Crystal record: In4Ga2P3As3 (Cm)

The starting structure is that of In2GaAs3 (I-4m2), with half of the As replaced by P in one ordered arrangement.

VASP relaxed the cell in PBE, with PBE PAW potentials (P, Ga_d, As, In_d), a 520 eV cutoff, Gaussian smearing of 0.1 eV. That geometry also served for revTPSS (VASP). A copy was also relaxed with the machine-learned potential PET-OMAD-S.

Computing times, on virtual CPUs of a shared server
Method | k-points | One run
PBE (VASP) | 8×4×8 | 3.4 min on 12 CPUs
revTPSS (VASP) | 8×4×8 | 5.4 min on 16 CPUs
PET-OMAD-S | n/a | under 1 s on 1 CPU
One run is the wall time to compute the 12-atom cell from scratch, at fixed geometry with those k-points, plus any analysis of its bands, orbitals and charges, which differs between methods.

The formation energy's elemental references include orthorhombic P.

data_In4Ga2P3As3
_symmetry_space_group_name_H-M 'Cm'
_symmetry_Int_Tables_number 8
_cell_length_a 18.329
_cell_length_b 4.187
_cell_length_c 8.359
_cell_angle_alpha 90
_cell_angle_beta 103.19
_cell_angle_gamma 90
loop_
_atom_site_label
_atom_site_fract_x
_atom_site_fract_y
_atom_site_fract_z
P1 0.7498 0 0.1222
P2 0.7483 0 0.6267
P3 0.0771 0 0.7886
Ga1 0.0022 0 0.9943
Ga2 0.0016 0 0.5078
As1 0.0768 0 0.2884
As2 0.4236 0 0.4644
As3 0.4248 0 0.9599
In1 0.3344 0 0.1656
In2 0.667 0 0.3327
In3 0.332 0 0.6677
In4 0.6625 0 0.8318

Ga has 3 As at 2.51 to 2.53 and 1 P at 2.43 to 2.44 Å.

Property | PBE | PET-OMAD-S | revTPSS
Band gap (eV) | 0.02 | n/a | 0.16
Formation energy (eV/atom) | −0.262 | −0.230 | n/a
Volume per atom (Å³) | 26.03 | 24.93 | n/a
Bulk modulus (GPa) | n/a | 61 | n/a

The PBE gap is so narrow that the bands may be crossed or inverted.

At 0 K, PET-OMAD-S finds no imaginary vibration in a supercell of 24 atoms.